V2CrP6 (P6/mmm)

This crystal was modelled from V2CrB6 (P6/mmm) by replacing B by P.

The geometry is from PBEsol (Quantum ESPRESSO, 40 Ry cutoff) under symmetry constraints. Single-point runs followed with r2SCAN+SOC (VASP). Values from the machine-learned potential MACE-MPA-0 follow a separate relaxation.

Computing times, on virtual CPUs of a shared Intel Xeon server
Method | k-points | One run
PBEsol (Quantum ESPRESSO) | 6×6×9 | 3.1 min on 4 CPUs
r2SCAN (GPAW) | 6×6×9 | not given
r2SCAN+SOC (VASP) | 6×6×9 | not given
TM (VASP) | 6×6×9 | not given
MACE-MPA-0 | n/a | under 1 s on 1 CPU
One run is the wall time to compute the 9-atom cell from scratch, at fixed geometry with those k-points, plus any analysis of its bands, orbitals and charges, which differs between methods.

The cell's proportions changed by 78% as it relaxed. A machine-learned potential finds that this structure, once disturbed, distorts and gains at least 620 meV per atom. The properties listed below are for a state with no moment on Cr. The formation energy's elemental references include orthorhombic P. The density of states is a broadened average over interpolated bands, and can be 20% or more from the value at the Fermi level itself.

The crystal is hexagonal (P6/mmm). Its primitive cell in extended XYZ format, in Å:
9
Lattice="7.3304 0 0 -3.6652 6.3483 0 0 0 2.3984" pbc="T T T"
P 2.443 0 1.199
P 4.887 0 1.199
P 1.222 2.116 1.199
P 2.444 4.233 1.199
P -1.222 2.116 1.199
P -2.444 4.233 1.199
V 0 4.232 0
V 3.665 2.116 0
Cr 0 0 0

Property | Method and value
Formation energy (eV/atom) | PBEsol gives 0.188, MACE-MPA-0 gives 0.301
Volume per atom (Å³) | PBEsol gives 12.40, MACE-MPA-0 gives 13.73
Density of states at E_F (states/eV per atom) | PBEsol gives 1.00, r2SCAN+SOC gives 0.90

It has no band gap in PBEsol, and the states at the Fermi level are mainly V d and Cr d. PBEsol+DMFT in the program w2dynamics has no result, as its moments came out too far above those with which the cell was relaxed.

At 0 K, MACE-MPA-0 finds it unstable, with imaginary vibration at the zone centre (down to 209i cm⁻¹). In PBEsol it is unstable against its elements.